Computed properties of Zr3Cr2C2N3 (R3m)

This crystal was built from Ti3Cr2C2N3 (R3m; itself made from TiN by substitution) by replacing Ti by Zr.

Method
Structure relaxed by PBEsol in the program VASP. Also run on that structure: r2SCAN (VASP). Relaxed separately: the machine-learned potential MACE-MPA-0.

Computing times, on virtual CPUs of a shared Intel Xeon server
Method | k-points | One run
PBEsol (VASP) | 12×12×12 | not given
r2SCAN (VASP) | 12×12×12 | not given
MACE-MPA-0 | n/a | under 1 s on 1 CPU
PBEsol+DMFT (w2dynamics) | 12×12×12 | 15 min on 8 CPUs
One run is the wall time to compute the 10-atom cell from scratch, at fixed geometry with those k-points, plus any analysis of its bands, orbitals and charges, which differs between methods. DMFT's k-points and times are for primitive cells, which can have fewer atoms, and one run covers its bands and all the iterations of its loop.

A machine-learned potential finds that this structure, once disturbed, distorts and gains at least 63 meV per atom. The formation energy's elemental references include diamond-cubic C. The density of states is a broadened average over interpolated bands, and can be 20% or more from the value at the Fermi level itself. The spins were started parallel, and another order may lie lower.

Structure
data_Zr3Cr2C2N3
_symmetry_space_group_name_H-M 'R3m'
_symmetry_Int_Tables_number 160
_cell_length_a 3.16
_cell_length_b 3.16
_cell_length_c 37.308
_cell_angle_alpha 90
_cell_angle_beta 90
_cell_angle_gamma 120
loop_
_atom_site_label
_atom_site_fract_x
_atom_site_fract_y
_atom_site_fract_z
C1 0 0 0.0896
C2 0 0 0.4984
N1 0 0 0.6969
N2 0 0 0.9047
N3 0 0 0.3076
Zr1 0 0 0.7943
Zr2 0 0 0.2003
Zr3 0 0 0.6074
Cr1 0 0 0.004
Cr2 0 0 0.3969

Properties
Property | PBEsol | MACE-MPA-0 | r2SCAN
Formation energy (eV/atom) | −0.949 | −0.845 | n/a
Spin moment per atom (μB) | 0.41 | n/a | 0.51
Volume per atom (Å³) | 10.76 | 10.97 | n/a
Density of states at E_F (states/eV per atom) | 0.43 | n/a | 0.33

It has no band gap in PBEsol, and the states at the Fermi level are mainly Cr d. Dynamical mean-field theory (PBEsol+DMFT in w2dynamics; U = 5.7 eV and J = 0.7 eV on Cr d; a static U of 6 eV on N p) describes the paramagnet at 600 K. Such results depend on U and J, and some true Mott insulators stay metals. The paramagnet is a bad metal, in which d electrons of Cr scatter too strongly to form quasiparticles, so it has no mass enhancement. It has unscreened d moments of up to 2.5 μB. These are doubtful, since the loop parted the Cr sites' d counts by 0.4 electrons, which may be an artefact of its fixed density.

Stability
At 0 K, MACE-MPA-0 finds it unstable, with imaginary vibration at the zone centre (down to 83i cm⁻¹).